Relaxed structures: Co2As2O7

Films of Co2As2O7 with (110) faces were cut to different thicknesses. Each has the bulk's composition, and bare surfaces. The in-plane lattice was held at the bulk's, and all atoms relaxed.

Co2As2O7 (C2/m), spin-polarized, relaxed in HSE06:
{"group": "C2/m", "cell": {"a": 6.549, "b": 8.674, "c": 4.764, "beta": 102.47}, "sites": [["As", "4i", 0.2332, 0, 0.3975], ["Co", "4g", 0, 0.3147, 0], ["O", "2c", 0, 0, 0.5], ["O", "4i", 0.1001, 0.5, 0.2797], ["O", "8j", 0.2344, 0.162, 0.208]]}

Co2As2O7 (C2/m), spin-polarized, relaxed in PBEsol (doubtful: it relaxed to a cell whose proportions differ from the given one's by over 8%):
{"group": "C2/m", "cell": {"a": 6.192, "b": 8.556, "c": 4.883, "beta": 100.12}, "sites": [["As", "4i", 0.2494, 0.5, 0.6087], ["Co", "4g", 0, 0.3104, 0], ["O", "2c", 0, 0, 0.5], ["O", "4i", 0.0834, 0.5, 0.2777], ["O", "8j", 0.2361, 0.1704, 0.2033]]}

Co2As2O7 (C2/m), spin-polarized, relaxed in r2SCAN:
{"group": "C2/m", "cell": {"a": 6.534, "b": 8.616, "c": 4.759, "beta": 102.25}, "sites": [["As", "4i", 0.2345, 0, 0.3977], ["Co", "4g", 0, 0.3147, 0], ["O", "2c", 0, 0, 0.5], ["O", "4i", 0.0991, 0.5, 0.277], ["O", "8j", 0.2359, 0.1644, 0.2086]]}

Co2As2O7 (C2/m), spin-polarized, relaxed in r2SCAN+rVV10:
{"group": "C2/m", "cell": {"a": 6.509, "b": 8.578, "c": 4.747, "beta": 102.09}, "sites": [["As", "4i", 0.2356, 0, 0.3981], ["Co", "4g", 0, 0.314, 0], ["O", "2c", 0, 0, 0.5], ["O", "4i", 0.0984, 0.5, 0.2759], ["O", "8j", 0.2367, 0.1655, 0.2096]]}

The (110) surface of Co2As2O7 (C2/m), 5.0 Å film, spin-polarized, relaxed in HSE06:
11
Lattice="4.7897 -0.0779 0 -0.6171 5.3569 0 0 0 17.1363" pbc="T T F"
O 1.299 1.208 6.495
O 3.203 3.416 6.464
Co -0.245 4.872 7.177
As 2.089 2.464 7.253
O 1.003 3.533 8.024
O 2.901 1.699 8.568
O -0.608 5.299 9.112
As 3.713 0.933 9.883
Co 0.641 3.96 9.96
O 4.503 2.189 10.642
O 2.599 -0.019 10.672

The (110) surface of Co2As2O7 (C2/m), 5.0 Å film, spin-polarized, relaxed in PBEsol:
11
Lattice="4.8828 -0.0001 0 -0.5439 5.2527 0 0 0 17.1363" pbc="T T F"
O 1.328 1.162 6.524
O 3.315 3.483 6.503
Co -0.175 4.764 7.134
As 2.153 2.473 7.251
O 1.031 3.542 8.039
O 2.985 1.715 8.568
O -0.487 5.141 9.097
As 3.817 0.957 9.885
Co 0.719 3.919 10.002
O 4.642 2.268 10.612
O 2.112 5.2 10.633

The (110) surface of Co2As2O7 (C2/m), 5.0 Å film, spin-polarized, relaxed in r2SCAN:
11
Lattice="4.7839 -0.0728 0 -0.6111 5.3236 0 0 0 17.1363" pbc="T T F"
O 1.292 1.181 6.485
O 3.206 3.4 6.455
As 2.083 2.445 7.243
Co -0.252 4.837 7.183
O 0.987 3.512 8.023
O 2.899 1.691 8.568
O -0.583 5.267 9.114
As 3.715 0.937 9.893
Co 0.655 3.941 9.953
O 2.592 -0.018 10.681
O 4.506 2.201 10.651

The (110) surface of Co2As2O7 (C2/m), 5.0 Å film, spin-polarized, relaxed in r2SCAN+rVV10:
11
Lattice="4.7724 -0.0643 0 -0.6006 5.2969 0 0 0 17.1363" pbc="T T F"
O 1.292 1.172 6.481
O 3.204 3.391 6.452
As 2.081 2.436 7.24
Co -0.25 4.817 7.183
O 0.985 3.496 8.024
O 2.895 1.688 8.568
O -0.568 5.241 9.113
As 3.709 0.94 9.896
Co 0.668 3.92 9.954
O 2.587 -0.015 10.684
O 4.498 2.204 10.655

The (110) surface of Co2As2O7 (C2/m), 9.9 Å film, spin-polarized, relaxed in HSE06:
22
Lattice="4.7897 -0.0779 0 -0.6171 5.3569 0 0 0 22.1007" pbc="T T F"
O 3.019 3.576 6.29
O 1.296 1.236 6.6
Co -0.34 4.864 7.117
As 2.022 2.602 7.207
O 0.937 3.603 8.052
O 3.187 2.079 8.403
O 3.814 5.084 8.974
As 3.562 0.989 9.659
Co 0.44 3.976 10.115
O 2.165 0.41 10.368
O 4.483 1.975 10.649
O 1.825 3.16 11.452
O 4.143 4.725 11.733
Co 1.078 1.236 11.986
As 2.747 4.146 12.441
O 2.494 0.05 13.126
O 3.121 3.056 13.698
O 0.581 1.609 14.049
As 4.286 2.533 14.893
Co 1.858 0.349 14.984
O 0.222 3.977 15.5
O 3.289 1.558 15.811

The (110) surface of Co2As2O7 (C2/m), 9.9 Å film, spin-polarized, relaxed in PBEsol:
22
Lattice="4.8828 -0.0001 0 -0.5439 5.2527 0 0 0 22.1007" pbc="T T F"
O 3.248 3.602 6.366
O 1.443 1.188 6.67
Co -0.187 4.757 7.161
As 2.195 2.592 7.251
O 1.074 3.606 8.108
O 3.413 2.081 8.425
O 4.075 4.972 9.021
As 3.703 0.986 9.73
Co 0.485 3.903 10.129
O 2.253 0.382 10.385
O 4.625 2.046 10.707
O 1.889 3.099 11.394
O 4.261 4.763 11.716
Co 1.147 1.242 11.972
As 2.812 4.159 12.371
O 2.439 0.173 13.08
O 3.101 3.064 13.676
O 0.558 1.539 13.993
As 4.32 2.554 14.85
Co 1.818 0.388 14.939
O 0.188 3.957 15.431
O 3.267 1.543 15.735

The (110) surface of Co2As2O7 (C2/m), 9.9 Å film, spin-polarized, relaxed in r2SCAN:
22
Lattice="4.7839 -0.0728 0 -0.6111 5.3236 0 0 0 22.1007" pbc="T T F"
O 3.032 3.579 6.293
O 1.305 1.217 6.631
Co -0.328 4.824 7.147
As 2.039 2.595 7.219
O 0.963 3.604 8.087
O 3.253 2.075 8.38
O 3.811 5.02 9.001
As 3.557 0.985 9.665
Co 0.441 3.951 10.126
O 2.131 0.426 10.346
O 4.469 1.972 10.677
O 1.836 3.137 11.423
O 4.174 4.683 11.755
Co 1.081 1.231 11.975
As 2.748 4.125 12.436
O 2.495 0.09 13.099
O 3.053 3.034 13.72
O 0.559 1.578 14.014
As 4.267 2.515 14.881
Co 1.85 0.358 14.953
O 0.217 3.966 15.47
O 3.273 1.53 15.808

The (110) surface of Co2As2O7 (C2/m), 9.9 Å film, spin-polarized, relaxed in r2SCAN+rVV10:
22
Lattice="4.7724 -0.0643 0 -0.6006 5.2969 0 0 0 22.1007" pbc="T T F"
O 3.031 3.59 6.304
O 1.314 1.22 6.652
As 2.046 2.601 7.235
Co -0.323 4.823 7.165
O 0.97 3.605 8.108
O 3.269 2.089 8.388
O 3.8 5.002 9.016
As 3.543 0.998 9.678
Co 0.458 3.933 10.123
O 2.106 0.447 10.339
O 4.45 1.978 10.7
O 1.849 3.118 11.401
O 4.193 4.649 11.761
Co 1.069 1.227 11.977
As 2.756 4.098 12.423
O 2.5 0.094 13.084
O 3.031 3.006 13.713
O 0.557 1.555 13.993
Co 1.85 0.337 14.936
As 4.254 2.495 14.865
O 0.213 3.94 15.448
O 3.269 1.505 15.796

The (110) surface of Co2As2O7 (C2/m), 14.9 Å film, spin-polarized, relaxed in HSE06:
33
Lattice="4.7897 -0.0779 0 -0.6171 5.3569 0 0 0 27.065" pbc="T T F"
O 2.918 3.715 6.214
O 1.203 1.393 6.5
Co -0.461 5.048 6.994
As 1.904 2.76 7.131
O 0.793 3.77 7.935
O 2.984 2.28 8.412
O 4.313 -0.061 8.837
As 3.439 1.142 9.611
Co 0.28 4.125 9.965
O 2.047 0.533 10.321
O 4.371 2.158 10.56
O 1.682 3.295 11.476
O 3.92 4.987 11.476
Co 0.96 1.393 11.931
As 2.631 4.365 12.338
O 2.349 0.161 13.143
O 3.407 3.436 13.533
O 0.293 1.432 13.922
As 4.183 2.507 14.727
Co 1.682 0.201 15.135
O 2.895 1.885 15.589
O 0.343 3.655 15.589
O 2.443 4.714 16.505
O 0.594 1.06 16.744
Co 1.745 2.825 17.1
As 3.993 0.373 17.454
O 3.119 1.576 18.228
O 3.83 4.593 18.653
O 1.232 3.18 19.13
As 0.12 4.19 19.934
Co 2.485 1.902 20.071
O 1.439 0.201 20.565
O 3.897 3.157 20.851

The (110) surface of Co2As2O7 (C2/m), 14.9 Å film, spin-polarized, relaxed in PBEsol:
33
Lattice="4.8828 -0.0001 0 -0.5439 5.2527 0 0 0 27.065" pbc="T T F"
O 3.193 3.727 6.423
O 1.358 1.32 6.678
Co -0.256 4.932 7.084
As 2.129 2.711 7.305
O 0.973 3.74 8.099
O 3.233 2.255 8.584
O 3.982 5.16 8.936
As 3.635 1.077 9.814
Co 0.392 4.015 10.025
O 2.136 0.51 10.451
O 4.577 2.206 10.711
O 1.793 3.22 11.465
O 4.066 5.004 11.462
Co 1.02 1.381 11.966
As 2.732 4.343 12.32
O 2.386 0.253 13.176
O 3.529 3.43 13.533
O 0.333 1.354 13.889
As 4.326 2.517 14.745
Co 1.699 0.227 15.1
O 2.992 1.856 15.603
O 0.382 3.64 15.6
O 2.481 4.654 16.354
O 0.584 1.098 16.614
Co 1.783 2.845 17.04
As 3.967 0.53 17.251
O 3.076 1.7 18.129
O 3.825 4.605 18.481
O 1.202 3.121 18.966
As 0.046 4.15 19.76
Co 2.431 1.929 19.981
O 1.361 0.287 20.387
O 3.865 3.133 20.642

The (110) surface of Co2As2O7 (C2/m), 14.9 Å film, spin-polarized, relaxed in r2SCAN (doubtful: this method may have relaxed the cell to another structure than the given one):
33
Lattice="4.7839 -0.0728 0 -0.6111 5.3236 0 0 0 27.065" pbc="T T F"
O 2.95 3.787 6.271
O 1.221 1.427 6.56
Co -0.407 5.075 6.946
As 1.94 2.807 7.199
O 0.812 3.822 7.984
O 3.049 2.33 8.446
O 4.321 -0.054 8.839
As 3.458 1.146 9.641
Co 0.27 4.126 9.964
O 2.031 0.561 10.32
O 4.377 2.177 10.604
O 1.688 3.286 11.463
O 3.935 4.987 11.478
Co 0.974 1.409 11.942
As 2.637 4.357 12.336
O 2.349 0.195 13.145
O 3.407 3.419 13.533
O 0.292 1.392 13.92
As 4.176 2.48 14.729
Co 1.666 0.178 15.123
O 2.878 1.85 15.587
O 0.341 3.624 15.602
O 2.436 4.66 16.461
O 0.61 1.025 16.745
Co 1.759 2.784 17.101
As 3.967 0.367 17.424
O 3.104 1.568 18.226
O 3.764 4.507 18.619
O 1.217 3.088 19.081
As 0.089 4.103 19.866
Co 2.436 1.835 20.119
O 1.419 0.159 20.505
O 3.863 3.051 20.794

The (110) surface of Co2As2O7 (C2/m), 14.9 Å film, spin-polarized, relaxed in r2SCAN+rVV10:
33
Lattice="4.7724 -0.0643 0 -0.6006 5.2969 0 0 0 27.065" pbc="T T F"
O 2.97 3.758 6.244
O 1.278 1.405 6.566
Co -0.413 5.053 7.041
As 1.96 2.8 7.177
O 0.838 3.807 7.988
O 3.063 2.368 8.462
O 4.319 -0.014 8.875
As 3.447 1.193 9.661
Co 0.31 4.119 9.982
O 2.026 0.59 10.333
O 4.367 2.206 10.639
O 1.705 3.285 11.452
O 3.957 4.981 11.489
Co 0.976 1.419 11.958
As 2.653 4.353 12.332
O 2.35 0.213 13.143
O 3.404 3.408 13.533
O 0.286 1.37 13.922
As 4.156 2.463 14.733
Co 1.66 0.164 15.107
O 2.852 1.835 15.577
O 0.331 3.595 15.613
O 2.441 4.61 16.426
O 0.611 0.993 16.732
Co 1.726 2.761 17.083
As 3.962 0.326 17.404
O 3.09 1.533 18.191
O 3.745 4.448 18.603
O 1.198 3.073 19.077
As 0.077 4.08 19.888
Co 2.449 1.827 20.024
O 1.359 0.178 20.499
O 3.839 3.058 20.821
